Relaxed structures from a DFT study of interstitial Mn in AlN (P63mc)

They can include metastable forms, forms that only their symmetry keeps from distorting, and reference structures, such as a clean host or a free molecule. Many lattices were held, and may come from another functional.

A supercell with the defect (36 Al, 1 Mn and 36 N atoms, charge +1), relaxed in r2SCAN:
73
Lattice="9.3154 0 0 4.6577 8.0673 0 0 0 9.952" pbc="T T T"
Al 3.111 1.796 0.032
Al 6.205 1.796 0.032
Al 4.658 4.476 0.032
Al 7.761 4.481 0.012
Al 10.87 4.481 0.012
Al 9.316 7.174 0.011
Mn 0 0 0.826
N 3.11 1.795 1.92
N 6.201 1.795 1.92
N 9.313 1.819 1.89
N 4.655 4.472 1.92
N 7.762 4.48 1.905
N 10.864 4.481 1.905
N 6.232 7.155 1.89
N 9.313 7.167 1.905
N 12.393 7.155 1.89
Al 1.581 0.913 2.533
Al 4.658 0.897 2.51
Al 7.734 0.913 2.533
Al 3.106 3.585 2.51
Al 6.209 3.585 2.51
Al 9.315 3.592 2.506
Al 4.657 6.241 2.533
Al 7.768 6.271 2.506
Al 10.862 6.271 2.506
N 1.553 0.898 4.414
N 4.66 0.904 4.404
N 7.767 0.898 4.414
N 3.112 3.585 4.405
N 6.208 3.585 4.405
N 9.318 3.584 4.397
N 4.66 6.279 4.414
N 7.762 6.279 4.397
N 10.874 6.279 4.397
Al 3.108 1.794 5.003
Al 6.208 1.794 5.003
Al 9.316 1.794 4.999
Al 4.658 4.479 5.003
Al 7.758 4.479 4.972
Al 10.874 4.479 4.972
Al 6.211 7.171 4.999
Al 9.316 7.178 4.972
Al 12.42 7.171 4.999
N 3.097 1.787 6.908
N 6.214 1.787 6.908
N 9.313 1.793 6.907
N 4.655 4.487 6.908
N 7.752 4.475 6.86
N 10.874 4.475 6.86
N 6.21 7.168 6.908
N 9.313 7.178 6.86
N 12.416 7.168 6.907
Al 9.315 3.61 7.421
Al 7.784 6.262 7.421
Al 10.846 6.262 7.421
Al 1.548 0.894 7.487
Al 4.658 0.894 7.478
Al 7.767 0.894 7.487
Al 3.103 3.586 7.478
Al 6.212 3.586 7.478
Al 4.657 6.279 7.487
N 9.318 3.674 9.313
N 7.84 6.234 9.313
N 10.796 6.233 9.313
N 1.531 0.884 9.422
N 4.66 0.895 9.38
N 7.789 0.885 9.422
N 3.104 3.589 9.38
N 6.216 3.59 9.38
N 4.66 6.305 9.422
Al 9.316 1.977 9.879
Al 6.37 7.079 9.879
Al 12.261 7.079 9.879

A supercell with the defect (96 Al, 1 Mn and 96 N atoms, charge +1), relaxed in r2SCAN:
193
Lattice="12.4205 0 0 6.2102 10.7565 0 0 0 14.928" pbc="T T T"
Al 3.113 1.797 0.028
Al 6.21 1.795 0.01
Al 9.307 1.797 0.027
Al 4.66 4.48 0.01
Al 7.761 4.481 0.01
Al 10.852 4.512 0.008
Al 13.989 4.512 0.008
Al 9.334 7.142 0.008
Al 15.507 7.142 0.008
Al 6.21 7.161 0.027
Al 12.42 7.171 0.002
Al 10.902 9.859 0.008
Al 13.939 9.859 0.008
Mn 0 0 0.815
N 3.115 1.798 1.917
N 6.21 1.792 1.907
N 9.305 1.798 1.917
N 12.42 1.825 1.883
N 4.657 4.482 1.907
N 7.763 4.482 1.907
N 10.868 4.485 1.904
N 13.973 4.485 1.904
N 6.21 7.159 1.917
N 9.318 7.169 1.904
N 12.42 7.171 1.903
N 15.523 7.169 1.904
N 7.791 9.844 1.883
N 17.05 9.844 1.882
N 10.87 9.858 1.904
N 13.97 9.858 1.904
Al 1.583 0.914 2.525
Al 4.665 0.895 2.504
Al 7.756 0.895 2.504
Al 10.838 0.914 2.525
Al 3.108 3.592 2.504
Al 6.21 3.586 2.5
Al 9.313 3.592 2.504
Al 12.421 3.6 2.505
Al 4.653 6.269 2.504
Al 7.768 6.269 2.504
Al 10.871 6.277 2.503
Al 13.97 6.277 2.503
Al 6.211 8.929 2.525
Al 9.328 8.957 2.505
Al 12.421 8.96 2.503
Al 15.514 8.957 2.504
N 1.551 0.896 4.402
N 4.658 0.896 4.399
N 7.764 0.896 4.399
N 10.87 0.896 4.402
N 3.105 3.586 4.399
N 6.211 3.586 4.397
N 9.317 3.586 4.399
N 12.421 3.585 4.396
N 4.657 6.276 4.399
N 7.764 6.276 4.399
N 10.868 6.275 4.398
N 13.974 6.275 4.398
N 6.211 8.967 4.402
N 9.315 8.965 4.396
N 12.421 8.964 4.398
N 15.527 8.965 4.396
Al 3.109 1.795 4.994
Al 6.21 1.794 4.99
Al 9.312 1.795 4.994
Al 12.421 1.796 4.997
Al 4.659 4.481 4.99
Al 7.762 4.481 4.99
Al 10.867 4.482 4.992
Al 13.974 4.482 4.992
Al 6.21 7.167 4.994
Al 9.315 7.17 4.992
Al 12.421 7.171 4.987
Al 15.526 7.17 4.991
Al 7.765 9.859 4.997
Al 10.869 9.861 4.992
Al 13.972 9.861 4.991
Al 17.076 9.859 4.997
N 3.102 1.791 6.889
N 6.21 1.793 6.887
N 9.317 1.791 6.889
N 12.42 1.791 6.893
N 4.658 4.481 6.887
N 7.762 4.481 6.887
N 10.868 4.479 6.888
N 13.972 4.479 6.888
N 6.21 7.173 6.889
N 9.313 7.172 6.888
N 12.42 7.171 6.881
N 15.527 7.172 6.888
N 7.761 9.86 6.893
N 10.866 9.86 6.888
N 13.975 9.86 6.888
N 17.079 9.86 6.893
Al 1.553 0.896 7.485
Al 4.658 0.898 7.476
Al 7.763 0.898 7.476
Al 10.868 0.896 7.485
Al 3.107 3.585 7.476
Al 6.21 3.586 7.477
Al 9.314 3.585 7.476
Al 12.421 3.585 7.479
Al 4.659 6.274 7.476
Al 7.761 6.274 7.476
Al 10.869 6.275 7.469
Al 13.972 6.275 7.469
Al 6.21 8.964 7.485
Al 9.315 8.964 7.479
Al 12.421 8.963 7.469
Al 15.526 8.964 7.479
N 1.551 0.896 9.388
N 4.657 0.901 9.375
N 7.765 0.901 9.375
N 10.87 0.896 9.388
N 3.109 3.583 9.375
N 6.211 3.586 9.375
N 9.313 3.583 9.375
N 12.421 3.584 9.381
N 4.663 6.274 9.375
N 7.759 6.274 9.375
N 10.869 6.276 9.364
N 13.973 6.276 9.364
N 6.211 8.966 9.388
N 9.314 8.965 9.38
N 12.421 8.963 9.364
N 15.528 8.965 9.38
Al 10.862 4.485 9.948
Al 13.979 4.485 9.948
Al 9.315 7.164 9.948
Al 15.526 7.164 9.948
Al 10.874 9.864 9.948
Al 13.967 9.864 9.948
Al 3.105 1.793 9.969
Al 6.21 1.795 9.962
Al 9.315 1.793 9.968
Al 12.42 1.793 9.97
Al 4.659 4.481 9.962
Al 7.761 4.481 9.962
Al 6.21 7.171 9.968
Al 12.42 7.171 9.95
Al 7.763 9.86 9.97
Al 17.078 9.86 9.97
N 10.857 4.487 11.843
N 13.983 4.487 11.843
N 9.315 7.159 11.843
N 15.525 7.159 11.843
N 10.877 9.866 11.843
N 13.962 9.866 11.843
N 3.098 1.788 11.878
N 6.21 1.794 11.863
N 9.322 1.788 11.878
N 12.42 1.799 11.887
N 4.658 4.481 11.863
N 7.761 4.481 11.863
N 6.21 7.179 11.878
N 12.42 7.17 11.851
N 7.768 9.856 11.887
N 17.072 9.856 11.887
Al 4.66 0.895 12.447
Al 7.76 0.895 12.446
Al 3.106 3.588 12.447
Al 6.21 3.585 12.449
Al 9.315 3.588 12.447
Al 12.42 3.622 12.399
Al 4.656 6.273 12.446
Al 7.765 6.273 12.446
Al 10.869 6.275 12.435
Al 13.972 6.275 12.435
Al 9.347 8.945 12.399
Al 15.494 8.945 12.399
Al 12.42 8.963 12.435
Al 1.55 0.895 12.46
Al 10.871 0.895 12.46
Al 6.21 8.967 12.46
N 4.655 0.893 14.349
N 7.766 0.893 14.349
N 3.101 3.585 14.349
N 6.211 3.586 14.349
N 9.321 3.585 14.349
N 12.42 3.696 14.293
N 4.656 6.28 14.349
N 7.765 6.28 14.349
N 10.873 6.277 14.335
N 13.969 6.277 14.335
N 9.411 8.908 14.293
N 15.431 8.909 14.292
N 12.421 8.959 14.335
N 1.529 0.883 14.396
N 10.892 0.883 14.395
N 6.21 8.992 14.395
Al 12.42 1.991 14.853
Al 7.934 9.76 14.853
Al 16.906 9.761 14.852

A supercell with the defect (36 Al, 1 Mn and 36 N atoms, charge +1), relaxed in HSE06 with r2SCAN's correction to the forces for the k-mesh:
73
Lattice="9.3133 0 0 4.6567 8.0656 0 0 0 9.9491" pbc="T T T"
Al 3.109 1.795 0.03
Al 6.205 1.795 0.03
Al 4.657 4.476 0.031
Al 7.759 4.48 0.012
Al 10.868 4.48 0.012
Al 9.314 7.172 0.012
Mn 0 0 0.812
N 3.109 1.794 1.919
N 6.199 1.795 1.919
N 9.311 1.813 1.893
N 4.654 4.47 1.919
N 7.76 4.479 1.905
N 10.862 4.479 1.906
N 6.226 7.156 1.893
N 9.311 7.166 1.906
N 12.395 7.156 1.892
Al 1.584 0.914 2.533
Al 4.656 0.897 2.509
Al 7.729 0.914 2.532
Al 3.105 3.584 2.509
Al 6.208 3.584 2.509
Al 9.313 3.589 2.505
Al 4.656 6.237 2.532
Al 7.765 6.271 2.505
Al 10.861 6.271 2.505
N 1.554 0.898 4.413
N 4.659 0.904 4.403
N 7.765 0.898 4.413
N 3.112 3.584 4.403
N 6.207 3.584 4.403
N 9.316 3.583 4.396
N 4.659 6.277 4.413
N 7.76 6.278 4.396
N 10.872 6.278 4.396
Al 3.107 1.794 5.002
Al 6.206 1.794 5.002
Al 9.314 1.793 4.997
Al 4.657 4.478 5.002
Al 7.756 4.478 4.97
Al 10.871 4.478 4.97
Al 6.21 7.169 4.997
Al 9.314 7.176 4.97
Al 12.417 7.169 4.997
N 3.097 1.787 6.906
N 6.212 1.787 6.906
N 9.311 1.793 6.906
N 4.654 4.485 6.906
N 7.751 4.474 6.858
N 10.871 4.474 6.858
N 6.208 7.166 6.906
N 9.311 7.176 6.858
N 12.413 7.166 6.906
Al 9.313 3.609 7.419
Al 7.782 6.261 7.419
Al 10.844 6.261 7.419
Al 1.549 0.894 7.485
Al 4.657 0.894 7.476
Al 7.764 0.894 7.485
Al 3.103 3.585 7.476
Al 6.21 3.585 7.476
Al 4.656 6.277 7.485
N 9.316 3.673 9.312
N 7.838 6.233 9.312
N 10.794 6.232 9.312
N 1.531 0.885 9.418
N 4.659 0.895 9.378
N 7.788 0.885 9.418
N 3.104 3.589 9.378
N 6.215 3.589 9.378
N 4.659 6.303 9.418
Al 9.314 1.977 9.874
Al 6.368 7.077 9.874
Al 12.259 7.078 9.874

A supercell with the defect (36 Al, 1 Mn and 36 N atoms, charge +1), relaxed in PBEsol with r2SCAN's correction to the forces for the k-mesh:
73
Lattice="9.3391 0 0 4.6695 8.0879 0 0 0 9.9644" pbc="T T T"
Al 3.117 1.799 0.036
Al 6.223 1.8 0.035
Al 4.669 4.489 0.035
Al 7.78 4.492 0.012
Al 10.898 4.492 0.012
Al 9.339 7.193 0.011
Mn 0 0 0.833
N 3.118 1.799 1.926
N 6.217 1.799 1.926
N 9.337 1.819 1.879
N 4.667 4.483 1.926
N 7.781 4.492 1.91
N 10.892 4.492 1.91
N 6.244 7.175 1.879
N 9.336 7.186 1.909
N 12.429 7.176 1.879
Al 1.582 0.913 2.531
Al 4.67 0.9 2.514
Al 7.757 0.913 2.53
Al 3.114 3.594 2.514
Al 6.225 3.594 2.515
Al 9.339 3.596 2.505
Al 4.669 6.261 2.531
Al 7.784 6.289 2.505
Al 10.894 6.29 2.504
N 1.557 0.899 4.418
N 4.672 0.908 4.413
N 7.788 0.9 4.418
N 3.122 3.594 4.413
N 6.223 3.594 4.413
N 9.342 3.591 4.401
N 4.672 6.296 4.418
N 7.78 6.296 4.401
N 10.904 6.296 4.401
Al 3.114 1.798 5.01
Al 6.226 1.798 5.01
Al 9.339 1.797 5.005
Al 4.67 4.493 5.01
Al 7.777 4.49 4.973
Al 10.902 4.49 4.973
Al 6.226 7.19 5.005
Al 9.339 7.196 4.973
Al 12.453 7.19 5.004
N 3.102 1.79 6.922
N 6.231 1.79 6.922
N 9.336 1.796 6.92
N 4.667 4.501 6.922
N 7.77 4.485 6.865
N 10.902 4.485 6.865
N 6.225 7.186 6.92
N 9.336 7.197 6.865
N 12.448 7.186 6.92
Al 9.339 3.621 7.425
Al 7.805 6.277 7.425
Al 10.872 6.277 7.425
Al 1.55 0.895 7.502
Al 4.669 0.895 7.487
Al 7.788 0.895 7.502
Al 3.11 3.596 7.487
Al 6.228 3.596 7.487
Al 4.669 6.298 7.502
N 9.341 3.69 9.319
N 7.866 6.246 9.319
N 10.818 6.246 9.319
N 1.525 0.881 9.449
N 4.672 0.898 9.394
N 7.819 0.881 9.449
N 3.113 3.598 9.394
N 6.231 3.598 9.394
N 4.672 6.332 9.448
Al 9.339 1.989 9.889
Al 6.392 7.094 9.888
Al 12.286 7.094 9.888
